Orthorhombic HfWSbP from first principles

This crystal was derived from HfWAsP (Imm2; itself made from NbP by substitution) by replacing As by Sb.

How was it computed?
The geometry is from PBE (GPAW, 550 eV cutoff) under symmetry constraints. Values from the machine-learned potential PET-OMat-S follow a separate relaxation.

Computing times, on virtual CPUs of a shared server
Method | k-points | One run
PBE (GPAW) | 10×10×10 | 4.4 min on 4 CPUs
PET-OMat-S | n/a | under 1 s on 1 CPU
One run is the wall time to compute the 4-atom cell from scratch, at fixed geometry with those k-points, plus any analysis of its bands, orbitals and charges, which differs between methods.

The density of states is a broadened average over interpolated bands, and can be 20% or more from the value at the Fermi level itself. The orbitals' densities at the program's own Fermi level add up to more than the PBE density of states. Two such values in three are over 10% too low, and some by half. In a related crystal, the mean Fermi velocity still moved on a denser k-mesh. The formation energy's elemental references include orthorhombic P. The Fermi velocity is from interpolated bands, which at times puts it 10 to 20% too low.

Where are the atoms?
data_HfWSbP
_symmetry_space_group_name_H-M 'Imm2'
_symmetry_Int_Tables_number 44
_cell_length_a 3.423
_cell_length_b 3.656
_cell_length_c 12.084
_cell_angle_alpha 90
_cell_angle_beta 90
_cell_angle_gamma 90
loop_
_atom_site_label
_atom_site_fract_x
_atom_site_fract_y
_atom_site_fract_z
P1 0.5 0 0.3364
Sb1 0 0 0.0801
Hf1 0 0.5 0.2654
W1 0 0 0.4834

What is known of its stability?
At 0 K, PET-OMat-S finds no imaginary vibration in a supercell of 64 atoms.

What does the calculation predict?
Property | PBE | PET-OMat-S
Formation energy (eV/atom) | −0.416 | −0.351
Volume per atom (Å³) | 18.90 | 18.89
Bulk modulus (GPa) | n/a | 143
Density of states at E_F (states/eV per atom) | 0.16 | n/a
Mean Fermi velocity (10⁵ m/s) | 4.3 | n/a

It has no band gap in PBE, and the states at the Fermi level are mainly W d and Hf d.